Relaxed structures: NO2

In NO2, every N atom was replaced by P or As. Each began in the structure of NO2, and the atoms and the lattice relaxed within its symmetry.

NO2 (Im-3), relaxed in r2SCAN+D3(BJ) (our DFT code) (doubtful):
{"group": "Im-3", "cell": {"a": 7.696}, "sites": [["N", "12d", 0, 0, 0.383], ["O", "24g", 0, 0.3235, 0.1421]]}

NO2 (Im-3), relaxed in rVV10 (our DFT code):
{"group": "Im-3", "cell": {"a": 7.73}, "sites": [["N", "12d", 0, 0, 0.379], ["O", "24g", 0, 0.3188, 0.1434]]}

NO2 (Im-3), relaxed in r2SCAN+D3(BJ)-ATM (our DFT code):
{"group": "Im-3", "cell": {"a": 7.714}, "sites": [["N", "12d", 0, 0, 0.3832], ["O", "24g", 0, 0.324, 0.1418]]}

NO2 (Im-3), relaxed in SCAN+rVV10 (VASP):
{"group": "Im-3", "cell": {"a": 7.513}, "sites": [["N", "12d", 0, 0, 0.3811], ["O", "24g", 0, 0.3193, 0.1468]]}

NO2 (Im-3), relaxed in HSE06+D3(BJ) (our DFT code):
{"group": "Im-3", "cell": {"a": 7.921}, "sites": [["N", "12d", 0, 0, 0.3904], ["O", "24g", 0, 0.333, 0.1369]]}

NO2 (Im-3), relaxed in LDA (CP2K):
{"group": "Im-3", "cell": {"a": 7.454}, "sites": [["N", "12d", 0, 0, 0.3828], ["O", "24g", 0, 0.3209, 0.1478]]}

PO2 (Im-3), relaxed in r2SCAN+D3(BJ) (our DFT code) (doubtful):
{"group": "Im-3", "cell": {"a": 8.064}, "sites": [["O", "24g", 0, 0.2999, 0.1687], ["P", "12d", 0, 0, 0.3635]]}

PO2 (Im-3), relaxed in rVV10 (our DFT code):
{"group": "Im-3", "cell": {"a": 8.137}, "sites": [["O", "24g", 0, 0.2991, 0.1696], ["P", "12d", 0, 0, 0.3626]]}

PO2 (Im-3), relaxed in r2SCAN+D3(BJ)-ATM (our DFT code):
{"group": "Im-3", "cell": {"a": 8.086}, "sites": [["O", "24g", 0, 0.3003, 0.1683], ["P", "12d", 0, 0, 0.3637]]}

PO2 (Im-3), relaxed in SCAN+rVV10 (VASP):
{"group": "Im-3", "cell": {"a": 7.937}, "sites": [["O", "24g", 0, 0.2985, 0.1712], ["P", "12d", 0, 0, 0.3621]]}

PO2 (Im-3), relaxed in HSE06+D3(BJ) (our DFT code):
{"group": "Im-3", "cell": {"a": 8.092}, "sites": [["O", "24g", 0, 0.3013, 0.1673], ["P", "12d", 0, 0, 0.3643]]}

PO2 (Im-3), relaxed in LDA (CP2K):
{"group": "Im-3", "cell": {"a": 7.842}, "sites": [["O", "24g", 0, 0.2979, 0.175], ["P", "12d", 0, 0, 0.3606]]}

AsO2 (Im-3m), relaxed in rVV10 (our DFT code):
{"group": "Im-3m", "cell": {"a": 7.618}, "sites": [["As", "12e", 0, 0, 0.3051], ["O", "24h", 0, 0.2367, 0.2367]]}

AsO2 (Im-3m), relaxed in r2SCAN+D3(BJ)-ATM (our DFT code):
{"group": "Im-3m", "cell": {"a": 7.396}, "sites": [["As", "12e", 0, 0, 0.3061], ["O", "24h", 0, 0.2372, 0.2372]]}

AsO2 (Im-3m), relaxed in SCAN+rVV10 (VASP):
{"group": "Im-3m", "cell": {"a": 7.394}, "sites": [["As", "12e", 0, 0, 0.3073], ["O", "24h", 0, 0.2383, 0.2383]]}

AsO2 (Im-3m), relaxed in HSE06+D3(BJ) (our DFT code):
{"group": "Im-3m", "cell": {"a": 7.21}, "sites": [["As", "12e", 0, 0, 0.3087], ["O", "24h", 0, 0.2407, 0.2407]]}
